Relaxed structures: Hf3Ti4N7

Biaxial strain was applied to Hf3Ti4N7 in the (0001) plane. Positive strain is tensile. Indices refer to the conventional cell of the ordered crystal (R-3m). On the cubic axes of the simpler crystal in which Ti and Hf aren't told apart, (0001) is of the type {111}. The atoms and the rest of the lattice relaxed, so that the only stress is the imposed one.

Hf3Ti4N7 (R-3m), relaxed in r2SCAN (VASP):
{"group": "R-3m", "cell": {"a": 3.092, "c": 52.805}, "sites": [["Hf", "3a", 0, 0, 0], ["Hf", "6c", 0, 0, 0.2826], ["N", "3b", 0, 0, 0.5], ["N", "6c", 0, 0, 0.0753], ["N", "6c", 0, 0, 0.2121], ["N", "6c", 0, 0, 0.3589], ["Ti", "6c", 0, 0, 0.1438], ["Ti", "6c", 0, 0, 0.4322]]}

Hf3Ti4N7 (R-3m), -0.8% biaxial strain in the (0001) plane, relaxed in PBE (VASP):
{"group": "R-3m", "cell": {"a": 3.077, "c": 53.329}, "sites": [["Hf", "3a", 0, 0, 0], ["Hf", "6c", 0, 0, 0.2824], ["N", "3b", 0, 0, 0.5], ["N", "6c", 0, 0, 0.0758], ["N", "6c", 0, 0, 0.2119], ["N", "6c", 0, 0, 0.3589], ["Ti", "6c", 0, 0, 0.1439], ["Ti", "6c", 0, 0, 0.4324]]}

Hf3Ti4N7 (R-3m), +0.8% biaxial strain in the (0001) plane, relaxed in PBE (VASP):
{"group": "R-3m", "cell": {"a": 3.127, "c": 52.669}, "sites": [["Hf", "3a", 0, 0, 0], ["Hf", "6c", 0, 0, 0.2824], ["N", "3b", 0, 0, 0.5], ["N", "6c", 0, 0, 0.0755], ["N", "6c", 0, 0, 0.212], ["N", "6c", 0, 0, 0.3589], ["Ti", "6c", 0, 0, 0.1438], ["Ti", "6c", 0, 0, 0.4324]]}

Hf3Ti4N7 (R-3m), +1.6% biaxial strain in the (0001) plane, relaxed in PBE (VASP):
{"group": "R-3m", "cell": {"a": 3.152, "c": 52.343}, "sites": [["Hf", "3a", 0, 0, 0], ["Hf", "6c", 0, 0, 0.2825], ["N", "3b", 0, 0, 0.5], ["N", "6c", 0, 0, 0.0754], ["N", "6c", 0, 0, 0.212], ["N", "6c", 0, 0, 0.3589], ["Ti", "6c", 0, 0, 0.1437], ["Ti", "6c", 0, 0, 0.4324]]}

Hf3Ti4N7 (R-3m), +1.6% biaxial strain in the (0001) plane, relaxed in r2SCAN (VASP):
{"group": "R-3m", "cell": {"a": 3.141, "c": 52.158}, "sites": [["Hf", "3a", 0, 0, 0], ["Hf", "6c", 0, 0, 0.2826], ["N", "3b", 0, 0, 0.5], ["N", "6c", 0, 0, 0.075], ["N", "6c", 0, 0, 0.2121], ["N", "6c", 0, 0, 0.3588], ["Ti", "6c", 0, 0, 0.1436], ["Ti", "6c", 0, 0, 0.4323]]}

Hf3Ti4N7 (R-3m), +1.6% biaxial strain in the (0001) plane, other dimensions held, relaxed in PBE (VASP):
{"group": "R-3m", "cell": {"a": 3.152, "c": 52.998}, "sites": [["Hf", "3a", 0, 0, 0], ["Hf", "6c", 0, 0, 0.2825], ["N", "3b", 0, 0, 0.5], ["N", "6c", 0, 0, 0.0753], ["N", "6c", 0, 0, 0.2121], ["N", "6c", 0, 0, 0.3589], ["Ti", "6c", 0, 0, 0.1437], ["Ti", "6c", 0, 0, 0.4324]]}
